Tetragonal NbV from first principles

NbV was derived from V (Im-3m) by making a 3 + 3 superlattice of V and Nb (001) planes.

Method
VASP relaxed the cell in PBEsol, with PBE PAW potentials (V_sv, Nb_sv), a 500 eV cutoff, Gaussian smearing of 0.1 eV. A copy was also relaxed with the machine-learned potential MACE-MPA-0.

Computing times, on virtual CPUs of a shared server
Method | k-points | One run
PBEsol (VASP) | 12×12×4 | 2.6 min on 1 CPU
MACE-MPA-0 | n/a | under 1 s on 1 CPU
One run is the wall time to compute the 6-atom cell from scratch, at fixed geometry with those k-points, plus any analysis of its bands, orbitals and charges, which differs between methods.

The plasma energy is the unscreened one, from the bands' slopes on the Fermi surface, which was sampled on a fine grid of its own, and not on the k-mesh. It is not the plasmon's energy, which is shifted by transitions between bands. Among metals that have been measured, Drude fits to optical data mostly come within 10% of such values for simple and noble metals. They are up to about 40% lower for transition metals and their compounds, and lower still for strongly correlated ones. The mean over directions is a root mean square. The product ρλ of resistivity and mean free path follows from the Fermi surface alone, which was sampled on a fine grid of its own, and not on the k-mesh. It assumes one mean free path λ for all electrons, and gives neither ρ nor λ by itself. The smaller it is, the less resistivity a thin film's or wire's surfaces add. As a guide to real films it is rough: among metals that have been measured, fits to resistivity against thickness match it for some, and are larger for most, at times tenfold. The mean over directions is a harmonic one, and can be far from the value in any one direction: here the values in the basal plane and along c differ by a factor of up to 1.6.

Structure
The crystal is tetragonal, P4/mmm (No. 123), with a = 3.130 Å, c = 9.348 Å. Its sites are Nb 2g (0, 0, 0.183), 1c (1/2, 1/2, 0); V 1b (0, 0, 1/2), 2h (1/2, 1/2, 0.350).

Properties
Property | PBEsol | MACE-MPA-0
Formation energy (eV/atom) | 0.052 | 0.048
Volume per atom (Å³) | 15.27 | 15.82
Drude plasma energy (mean over directions), in eV | 6.95 | n/a
Resistivity times mean free path, ρλ (mean over directions), in 10⁻¹⁶ Ω m² | 4.80 | n/a

It has no band gap in PBEsol, and the states at the Fermi level are mainly V d and Nb d.

Experiment
A sample of this composition has been made, with a cell that fits Im-3m (Feng et al., 2022).

Stability
At 0 K, PBEsol finds no imaginary vibration at the zone centre, though MACE-MPA-0 finds it unstable against strain. In PBEsol it is unstable against its elements.